Computed properties of NiAu2CuSn4 (C2/m)

The starting structure is that of NiAuSn2 (P-3m1), with 1/2 of the Ni replaced by Cu in one ordered arrangement.

Method
We optimised the atoms and lattice with plane-wave r2SCAN in our DFT code, keeping the symmetry. For comparison we relaxed it with PBEsol (our DFT code) and the machine-learned potential PET-OMat-S.

Computing times, on virtual CPUs of a shared AMD EPYC server
Method | k-points | One run
r2SCAN (our DFT code) | 9×9×9 | 2.1 min on 2 CPUs
r2SCAN (VASP) | 9×9×9 | not given
PBEsol (our DFT code) | 9×9×9 | 3 min on 1 CPU
r2SCAN (our DFT code, second run) | 9×9×9 | 71 s on 2 CPUs
HSE06 (our DFT code) | 7×7×7 | 72 s on 8 CPUs
PET-OMat-S | n/a | under 1 s on 1 CPU
One run is the wall time to compute the 8-atom cell from scratch, at fixed geometry with those k-points, plus any analysis of its bands, orbitals and charges, which differs between methods.

The properties listed below are for a state with no moment on Ni. The density of states is a broadened average over interpolated bands, and can be 20% or more from the value at the Fermi level itself.

Properties
Property | Method and value
Formation energy (eV/atom) | r2SCAN gives −0.141, PBEsol gives −0.219, PET-OMat-S gives −0.179
Volume per atom (Å³) | r2SCAN gives 20.06, PBEsol gives 19.73, PET-OMat-S gives 20.78
Bulk modulus (GPa) | PBEsol gives 101, PET-OMat-S gives 81
Density of states at E_F (states/eV per atom) | r2SCAN gives 0.33, PBEsol gives 0.34
Shear modulus (GPa) | PBEsol gives 39, PET-OMat-S gives 28
Debye temperature from elasticity (K) | PBEsol gives 240, PET-OMat-S gives 203
Highest phonon at Γ (cm⁻¹) | PBEsol gives 217, PET-OMat-S gives 212

It has no band gap in r2SCAN. It has none in HSE06 either.

Stability
At 0 K, PBEsol finds no imaginary vibration at the zone centre.

Structure
The crystal is monoclinic (C2/m). Its primitive cell in extended XYZ format, in Å:
8
Lattice="0 4.1622 0 2.3843 -2.0811 5.9781 6.43 -2.0811 -0.0464" pbc="T T T"
Ni 4.407 0 2.966
Cu 0 0 0
Sn 4.064 0 5.56
Sn 4.751 0 0.371
Sn 6.003 -2.081 2.651
Sn 2.811 2.081 3.28
Au 2.164 0 1.469
Au 6.65 0 4.463